Crystal record: BaMg2Ni3 (P4/mmm)

This crystal was derived from CaMg2Au3 (P4/mmm) by replacing Ca by Ba, then replacing Au by Ni.

How was it computed?
Structure relaxed by r2SCAN in our DFT code. Relaxed separately: the hybrid HSE06 (our DFT code), PBEsol (our DFT code) and the machine-learned potential PET-OMat-S.

Computing times, on virtual CPUs of a shared AMD EPYC server
Method | k-points | One run
r2SCAN (our DFT code) | 11×11×4 | 30 s on 1 CPU
r2SCAN (VASP) | 11×11×4 | not given
PBEsol (our DFT code) | 11×11×4 | 27 s on 1 CPU
r2SCAN+rVV10 (our DFT code) | 11×11×4 | 22 s on 1 CPU
MVS (VASP) | 11×11×4 | not given
HSE06 (our DFT code) | 9×9×3 | 32 s on 4 CPUs
PET-OMat-S | n/a | under 1 s on 1 CPU
One run is the wall time to compute the 6-atom cell from scratch, at fixed geometry with those k-points, plus any analysis of its bands, orbitals and charges, which differs between methods.

A machine-learned potential finds that this structure, once disturbed, distorts and gains at least 55 meV per atom. The properties listed below are for a state with no moment on Ni. HSE06 tends to make a metal's bands too wide and its moments too large, so a GGA is often nearer to measurement. The density of states is a broadened average over interpolated bands, and can be 20% or more from the value at the Fermi level itself.

What does the calculation predict?
Property | Method and value
Formation energy (eV/atom) | r2SCAN gives 0.179, HSE06 gives 0.120, PBEsol gives 0.119, PET-OMat-S gives 0.099
Volume per atom (Å³) | r2SCAN gives 17.50, HSE06 gives 17.51, PBEsol gives 17.03, PET-OMat-S gives 18.08
Bulk modulus (GPa) | PBEsol gives 62, PET-OMat-S gives 55
Density of states at E_F (states/eV per atom) | r2SCAN gives 0.77, HSE06 gives 0.50, PBEsol gives 0.78
Highest phonon at Γ (cm⁻¹) | HSE06 gives 302, PBEsol gives 317, PET-OMat-S gives 304

It has no band gap in r2SCAN, and the states at the Fermi level are mainly Ni d. It has none in HSE06 either.

What is known of its stability?
At 0 K, HSE06 finds no imaginary vibration at the zone centre, though PET-OMat-S finds it unstable, with imaginary vibration in a supercell of 24 atoms (down to 65i cm⁻¹). In r2SCAN it is unstable against its elements.

Where are the atoms?
The crystal is tetragonal (P4/mmm). Its primitive cell in fractional coordinates:
a, b, c = 3.283, 3.283, 9.743 Å; α, β, γ = 90°, 90°, 90°
Mg 0 0 0.3549
Mg 0 0 0.6451
Ba 0 0 0
Ni 0.5 0.5 0.5
Ni 0.5 0.5 0.2354
Ni 0.5 0.5 0.7646